Relaxed structures: SrZn2O3

In SrZn2O3, every Sr atom was replaced by Ba or Pb. Each began in the structure of SrZn2O3, and the atoms and the lattice relaxed within its symmetry.

SrZn2O3 (Immm), relaxed in PBEsol (VASP):
{"group": "Immm", "cell": {"a": 3.313, "b": 4.262, "c": 10.428}, "sites": [["O", "2c", 0, 0, 0.5], ["O", "4j", 0, 0.5, 0.3025], ["Sr", "2a", 0, 0, 0], ["Zn", "4i", 0, 0, 0.312]]}

SrZn2O3 (Immm), relaxed in vdW-DF-cx (SIESTA):
{"group": "Immm", "cell": {"a": 3.31, "b": 4.255, "c": 10.555}, "sites": [["O", "2d", 0, 0.5, 0], ["O", "4i", 0, 0, 0.1962], ["Sr", "2b", 0, 0.5, 0.5], ["Zn", "4j", 0, 0.5, 0.188]]}

BaZn2O3 (Immm), relaxed in PBEsol (VASP):
{"group": "Immm", "cell": {"a": 3.495, "b": 4.309, "c": 10.462}, "sites": [["Ba", "2a", 0, 0, 0], ["O", "2c", 0, 0, 0.5], ["O", "4j", 0, 0.5, 0.2882], ["Zn", "4i", 0, 0, 0.3115]]}

BaZn2O3 (Immm), relaxed in vdW-DF-cx (SIESTA):
{"group": "Immm", "cell": {"a": 3.522, "b": 4.304, "c": 10.585}, "sites": [["Ba", "2a", 0, 0, 0], ["O", "2c", 0, 0, 0.5], ["O", "4j", 0, 0.5, 0.2883], ["Zn", "4i", 0, 0, 0.3113]]}

PbZn2O3 (Immm), unstable to distortion according to a learned potential, relaxed in PBEsol (VASP):
{"group": "Immm", "cell": {"a": 3.355, "b": 4.244, "c": 10.546}, "sites": [["O", "2d", 0, 0.5, 0], ["O", "4i", 0, 0, 0.2018], ["Pb", "2b", 0, 0.5, 0.5], ["Zn", "4j", 0, 0.5, 0.1878]]}

PbZn2O3 (Immm), unstable to distortion according to a learned potential, relaxed in vdW-DF-cx (SIESTA):
{"group": "Immm", "cell": {"a": 3.363, "b": 4.244, "c": 10.645}, "sites": [["O", "2d", 0, 0.5, 0], ["O", "4i", 0, 0, 0.2009], ["Pb", "2b", 0, 0.5, 0.5], ["Zn", "4j", 0, 0.5, 0.1878]]}

BaZn2O3 (Immm), held on the lattice of SrZn2O3, relaxed in PBEsol (VASP):
{"group": "Immm", "cell": {"a": 3.313, "b": 4.262, "c": 10.429}, "sites": [["Ba", "2b", 0, 0.5, 0.5], ["O", "2d", 0, 0.5, 0], ["O", "4i", 0, 0, 0.2068], ["Zn", "4j", 0, 0.5, 0.1871]]}

BaZn2O3 (Immm), held on the lattice of SrZn2O3, relaxed in r2SCAN (VASP):
{"group": "Immm", "cell": {"a": 3.328, "b": 4.27, "c": 10.456}, "sites": [["Ba", "2b", 0, 0.5, 0.5], ["O", "2d", 0, 0.5, 0], ["O", "4i", 0, 0, 0.2082], ["Zn", "4j", 0, 0.5, 0.1872]]}

BaZn2O3 (Immm), held on the lattice of SrZn2O3, relaxed in vdW-DF-cx (SIESTA):
{"group": "Immm", "cell": {"a": 3.31, "b": 4.255, "c": 10.554}, "sites": [["Ba", "2b", 0, 0.5, 0.5], ["O", "2d", 0, 0.5, 0], ["O", "4i", 0, 0, 0.2057], ["Zn", "4j", 0, 0.5, 0.1871]]}
